Crystal record: Sn2GeSi3C6 (P-62m)

This crystal was derived from GeSiC2 (P-6m2; itself made from C by substitution) by replacing 66.7% of the Ge by Sn in an ordered pattern.

Our DFT code relaxed the cell in rVV10, with our DFT code's soft PAW datasets, plane waves to 420 eV, Gaussian smearing of 0.02 eV. That geometry also served for the hybrid HSE06 (VASP). A copy was also relaxed with r2SCAN+rVV10 (our DFT code).

Computing times, on virtual CPUs of a shared Intel Xeon (Granite Rapids) server
Method | k-points | One run
rVV10 (our DFT code) | 5×5×4 | 43 s on 1 CPU
r2SCAN+rVV10 (our DFT code) | 5×5×4 | 49 s on 1 CPU
HSE06 (VASP) | 3×3×2 | not given
One run is the wall time to compute the 12-atom cell from scratch, at fixed geometry with those k-points, plus any analysis of its bands, orbitals and charges, which differs between methods.

A machine-learned potential finds that this structure, once disturbed, distorts and gains at least 384 meV per atom. The formation energy's elemental references include diamond-cubic C. The geometry comes from the rVV10 functional, which tends to make lattice constants too large, by up to about 3%.

The crystal is hexagonal, P-62m (No. 189), with a = 5.755 Å, c = 7.164 Å. Its sites are C 1b (0, 0, 1/2), 2d (1/3, 2/3, 1/2), 3f (0, 0.3116, 0); Si 3g (0, 0.6680, 1/2); Ge 1a (0, 0, 0); Sn 2c (1/3, 2/3, 0). Si has 3 C at 1.91 to 1.92 Å; Sn has 3 C at 1.98 Å; Ge has 3 C at 1.79 Å.

Band gap (eV): rVV10 gives 0.89, HSE06 gives 1.56, r2SCAN+rVV10 gives 1.04
Formation energy (eV/atom): rVV10 gives 0.839, r2SCAN+rVV10 gives 0.840
Volume per atom (Å³): rVV10 gives 17.12, r2SCAN+rVV10 gives 16.30
Harmonic-mean electron mass (m_e): rVV10 gives 0.422, r2SCAN+rVV10 gives 0.390
Harmonic-mean hole mass (m_e): rVV10 gives 0.57, r2SCAN+rVV10 gives 0.58

In rVV10 the gap is indirect; the valence edge is mainly C p; the conduction edge is mainly Si p.

At 0 K, rVV10 finds it unstable, with imaginary vibration at the zone centre (down to 152i cm⁻¹). In rVV10 it is unstable against its elements.